Relaxed structures: Ge3N4

In Ge3N4, one N atom in 16 (site 2 of 4) was replaced by C or O. All runs used one cell of 28 atoms, in which the atoms and the lattice relaxed.

C substituting for N (site 2 of 4) in Ge3N4 (P31c), 1 in 16, spin-polarized, relaxed in PBE (GPAW):
{"group": "P3", "cell": {"a": 8.402, "c": 5.979}, "sites": [["C", "1a", 0, 0, 0.0049], ["Ge", "3d", 0.084, 0.5117, 0.806], ["Ge", "3d", 0.0864, 0.831, 0.5077], ["Ge", "3d", 0.2604, 0.1702, 0.0065], ["Ge", "3d", 0.5132, 0.0853, 0.3085], ["N", "1a", 0, 0, 0.5074], ["N", "1b", "1/3", "2/3", 0.87], ["N", "1c", "2/3", "1/3", 0.3779], ["N", "3d", 0.0035, 0.6801, 0.7594], ["N", "3d", 0.0448, 0.3867, 0.5332], ["N", "3d", 0.3229, 0.3174, 0.2628], ["N", "3d", 0.3974, 0.0512, 0.0318]]}

O substituting for N (site 2 of 4) in Ge3N4 (P31c), 1 in 16, spin-polarized, relaxed in PBE (GPAW):
{"group": "P3", "cell": {"a": 8.407, "c": 6.029}, "sites": [["Ge", "3d", 0.0844, 0.5125, 0.8042], ["Ge", "3d", 0.0861, 0.8332, 0.5078], ["Ge", "3d", 0.2638, 0.172, 0.0069], ["Ge", "3d", 0.5128, 0.0836, 0.3091], ["N", "1a", 0, 0, 0.5075], ["N", "1b", "1/3", "2/3", 0.8685], ["N", "1c", "2/3", "1/3", 0.3714], ["N", "3d", 0.004, 0.6823, 0.7593], ["N", "3d", 0.0446, 0.3867, 0.5339], ["N", "3d", 0.3211, 0.3157, 0.2636], ["N", "3d", 0.394, 0.0465, 0.0331], ["O", "1a", 0, 0, 0.0067]]}
